Monoclinic CoCd3O4 from first principles

CoCd3O4 was modelled from CoZn3O4 (Pm; itself made from ZnO by substitution) by replacing Zn by Cd.

The DFT code relaxed the cell in PBEsol, with the DFT code's soft PAW datasets, plane waves to 420 eV, Gaussian smearing of 0.1 eV. That geometry also served for r2SCAN. A copy was also relaxed with the machine-learned potential MACE-MPA-0.

Computing times, on virtual CPUs of a shared Intel Xeon (Granite Rapids) server
Method | k-points | One run
PBEsol | 6×6×6 | 2.1 min on 16 CPUs
r2SCAN | 6×6×6 | 2.3 min on 12 CPUs
HSE06 | 3×3×3 | 4 min on 8 CPUs
MACE-MPA-0 | n/a | under 1 s on 1 CPU
One run is the wall time to compute the 16-atom cell from scratch, at fixed geometry with those k-points, plus any analysis of its bands, orbitals and charges, which differs between methods.

The density of states is a broadened average over interpolated bands, and can be 20% or more from the value at the Fermi level itself. The orbitals' densities at the program's own Fermi level add up to more than the PBEsol density of states. Two such values in three are over 10% too low, and some by half. PBEsol often misses the gap of magnetic compounds like this one. Bulk CoCd3O4 was computed with one antiparallel order, which can lower its symmetry. At its relaxed geometry under PBEsol, the parallel order ends about 30 meV per magnetic atom higher, and no other order was tried.

Formation energy (eV/atom): PBEsol gives −0.882
Volume per atom (Å³): PBEsol gives 14.72, MACE-MPA-0 gives 15.67
Bulk modulus (GPa): MACE-MPA-0 gives 99
Density of states within 0.4 eV of E_F (states/eV per atom): PBEsol gives 0.33, r2SCAN gives 0.19

It has no band gap in PBEsol, and the states at the Fermi level are mainly Co d.

At 0 K, MACE-MPA-0 finds no imaginary vibration in a supercell of 64 atoms.

data_CoCd3O4
_symmetry_space_group_name_H-M 'Pm'
_symmetry_Int_Tables_number 6
_cell_length_a 5.633
_cell_length_b 3.44
_cell_length_c 6.077
_cell_angle_alpha 90
_cell_angle_beta 90.93
_cell_angle_gamma 90
loop_
_atom_site_label
_atom_site_fract_x
_atom_site_fract_y
_atom_site_fract_z
O1 0.9033 0.5 0.7002
O2 0.3342 0 0.827
O3 0.892 0 0.1309
O4 0.3867 0.5 0.3387
Co1 0.9969 0 0.8326
Cd1 0.5071 0.5 0.6766
Cd2 0.5016 0 0.1545
Cd3 0.9995 0.5 0.3396